Relaxed structures: IrO2

The amount of Ga in strained IrO2 was varied, by putting it in place of one Ir atom in cells of 24 and 12 atoms. In each cell the atoms and the lattice normal to the strained plane relaxed.

IrO2 (P42/mnm), under +0.75% of biaxial strain in the (001) plane, relaxed in PBEsol (VASP):
{"group": "P4_2/mnm", "cell": {"a": 4.518, "c": 3.149}, "sites": [["Ir", "2a", 0, 0, 0], ["O", "4f", 0.192, 0.808, 0.5]]}

Ga substituting for Ir in IrO2 (P42/mnm), under +0.75% of biaxial strain in the (001) plane, 12.5% Ga, relaxed in PBEsol (VASP):
{"group": "Immm", "cell": {"a": 6.39, "b": 6.39, "c": 12.521}, "sites": [["Ga", "2d", 0, 0.5, 0], ["Ir", "2b", 0, 0.5, 0.5], ["Ir", "4i", 0, 0, 0.1255], ["Ir", "4i", 0, 0, 0.3761], ["Ir", "4j", 0, 0.5, 0.2481], ["O", "4e", 0.192, 0, 0], ["O", "4f", 0.1916, 0, 0.5], ["O", "8l", 0, 0.3068, 0.3746], ["O", "8l", 0, 0.3077, 0.1241], ["O", "8m", 0.1924, 0, 0.2503]]}

Ga substituting for Ir in IrO2 (P42/mnm), under +0.75% of biaxial strain in the (001) plane, 25% Ga, relaxed in PBEsol (VASP):
{"group": "Immm", "cell": {"a": 6.227, "b": 6.39, "c": 6.39}, "sites": [["Ga", "2c", 0, 0, 0.5], ["Ir", "2d", 0, 0.5, 0], ["Ir", "4e", 0.248, 0, 0], ["O", "4i", 0, 0, 0.1923], ["O", "4j", 0, 0.5, 0.3073], ["O", "8n", 0.2496, 0.306, 0]]}
